Relaxed structures: H4CoO2Br2

In H4CoO2Br2, every Co atom was replaced by Fe or Ni. Each began in the structure of H4CoO2Br2, and the atoms and the lattice relaxed within its symmetry.

H4CoO2Br2 (C2/m), spin-polarized, relaxed in PBEsol (Quantum ESPRESSO) (doubtful: the cells may differ in a second way, such as a distortion that only some of them made, so their differences needn't come from the stated change):
{"group": "C2/m", "cell": {"a": 8.981, "b": 8.315, "c": 3.714, "beta": 112.03}, "sites": [["Br", "4i", 0.2169, 0, 0.6956], ["Co", "2a", 0, 0, 0], ["H", "8j", 0.0972, 0.3063, 0.1067], ["O", "4g", 0, 0.2355, 0]]}

H4FeO2Br2 (C2/m), spin-polarized, relaxed in LDA+U (VASP):
{"group": "C2/m", "cell": {"a": 7.357, "b": 8.508, "c": 3.718, "beta": 97.84}, "sites": [["Br", "4i", 0.2484, 0.5, 0.4376], ["Fe", "2a", 0, 0, 0], ["H", "8j", 0.0851, 0.3039, 0.1614], ["O", "4g", 0, 0.2352, 0]]}

H4NiO2Br2 (C2/m), spin-polarized, relaxed in PBEsol (Quantum ESPRESSO):
{"group": "C2/m", "cell": {"a": 7.463, "b": 8.74, "c": 3.658, "beta": 100.89}, "sites": [["Br", "4i", 0.2376, 0, 0.5839], ["H", "8j", 0.0899, 0.2952, 0.1622], ["Ni", "2a", 0, 0, 0], ["O", "4g", 0, 0.2282, 0]]}

H4NiO2Br2 (C2/m), spin-polarized, relaxed in LDA+U (VASP):
{"group": "C2/m", "cell": {"a": 7.221, "b": 8.444, "c": 3.611, "beta": 98.85}, "sites": [["Br", "4i", 0.2451, 0, 0.566], ["H", "8j", 0.0885, 0.2972, 0.1675], ["Ni", "2a", 0, 0, 0], ["O", "4g", 0, 0.2287, 0]]}

H4NiO2Br2 (C2/m), spin-polarized, relaxed in r2SCAN (GPAW):
{"group": "C2/m", "cell": {"a": 7.475, "b": 8.834, "c": 3.706, "beta": 97.92}, "sites": [["Br", "4i", 0.2407, 0, 0.5544], ["H", "8j", 0.0822, 0.2931, 0.1589], ["Ni", "2a", 0, 0, 0], ["O", "4g", 0, 0.2286, 0]]}
